Crystal record: FePCl (Pmn21)

The starting structure is that of FeS2 (Pnnm), with S replaced by equal parts of P and Cl in one ordered arrangement.

The geometry is from PBE (VASP, 450 eV cutoff) under symmetry constraints. Single-point runs followed with the hybrid HSE06 (VASP).

Computing times, on virtual CPUs of a shared server
Method | k-points | One run
PBE (VASP) | 8×5×5 | 1.8 min on 1 CPU
HSE06 (VASP) | 4×3×3 | 19 min on 2 CPUs
One run is the wall time to compute the 6-atom cell from scratch, at fixed geometry with those k-points, plus any analysis of its bands, orbitals and charges, which differs between methods.

The HSE06 k-mesh misses a band edge, which was reached by a step of 0.08 eV along the PBE bands. The properties listed below are for a state with no moment on Fe. The formation energy's elemental references include orthorhombic P.

data_FePCl
_symmetry_space_group_name_H-M 'Pmn21'
_symmetry_Int_Tables_number 31
_cell_length_a 3.301
_cell_length_b 5.173
_cell_length_c 5.443
_cell_angle_alpha 90
_cell_angle_beta 90
_cell_angle_gamma 90
loop_
_atom_site_label
_atom_site_fract_x
_atom_site_fract_y
_atom_site_fract_z
P1 0 0.0117 0.3431
Cl1 0 0.5274 0.6476
Fe1 0 0.7847 0.0093

Fe has 3 Cl at 2.38 to 2.43 and 3 P at 2.16 Å.

At 0 K, PBE finds no imaginary vibration at the zone centre.

Property | Method and value
Band gap (eV) | PBE gives 0.61, HSE06 gives 2.19
Formation energy (eV/atom) | PBE gives −0.360
Volume per atom (Å³) | PBE gives 15.49
Bulk modulus (GPa) | PBE gives 83
Shear modulus (GPa) | PBE gives 57
Debye temperature from elasticity (K) | PBE gives 478
Highest TO phonon at Γ (cm⁻¹) | PBE gives 492

In PBE the gap is nearly direct; the valence edge is mainly Fe d; the conduction edge is mainly Fe d. The machine-learned potential SevenNet-0 has no result, as it relaxes the parent to another structure.